Relaxed structures: KAgTe

Films of KAgTe with (100) faces were cut to different thicknesses. Each has the bulk's composition, and bare surfaces. Indices refer to the conventional cell of the ordered crystal (P4/nmm). The in-plane lattice was held at the bulk's, and all atoms relaxed.

The (100) surface of KAgTe (P4/nmm), 7.1 Å film, relaxed in PBEsol:
9
Lattice="4.7197 0 0 0 7.8799 0 0 0 17.7197" pbc="T T F"
Te 2.36 6.557 6.29
K 2.36 2.406 6.375
Ag 0 7.728 7.071
Te 0 1.984 8.86
K 0 5.184 8.86
Ag 2.36 7.665 8.86
Ag 0 7.728 10.648
K 2.36 2.406 11.345
Te 2.36 6.557 11.43

The (100) surface of KAgTe (P4/nmm), 9.4 Å film, relaxed in PBEsol:
12
Lattice="4.7197 0 0 0 7.8799 0 0 0 20.0796" pbc="T T F"
K 2.36 2.317 6.365
Te 2.36 6.346 6.395
Ag 0 7.59 7.005
Te 0 1.765 8.86
K 0 5.138 8.878
Ag 2.36 7.774 8.906
Ag 0 0.106 11.174
K 2.36 2.742 11.202
Te 2.36 6.115 11.22
Ag 2.36 0.29 13.075
Te 0 1.534 13.685
K 0 5.563 13.714

The (100) surface of KAgTe (P4/nmm), 11.8 Å film, relaxed in PBEsol:
15
Lattice="4.7197 0 0 0 7.8799 0 0 0 22.4395" pbc="T T F"
Te 2.36 6.432 6.337
K 2.36 2.428 6.376
Ag 0 7.665 6.991
Ag 2.36 7.836 8.83
Te 0 1.832 8.879
K 0 5.219 8.879
Ag 0 0.061 11.22
K 2.36 2.648 11.22
Te 2.36 6.321 11.22
Te 0 1.832 13.56
K 0 5.219 13.56
Ag 2.36 7.836 13.61
Ag 0 7.665 15.449
K 2.36 2.428 16.064
Te 2.36 6.432 16.102

The (100) surface of KAgTe (P4/nmm), 14.2 Å film, relaxed in PBEsol:
18
Lattice="4.7197 0 0 0 7.8799 0 0 0 24.7993" pbc="T T F"
K 2.36 2.348 6.352
Te 2.36 6.354 6.389
Ag 0 7.594 7.01
Te 0 1.809 8.825
K 0 5.147 8.911
Ag 2.36 7.759 8.885
Ag 0 7.877 11.03
K 2.36 2.574 11.219
Te 2.36 6.268 11.293
Te 0 1.612 13.506
K 0 5.306 13.58
Ag 2.36 0.003 13.769
Ag 0 0.12 15.914
K 2.36 2.732 15.888
Te 2.36 6.071 15.975
Ag 2.36 0.285 17.789
Te 0 1.526 18.41
K 0 5.532 18.447
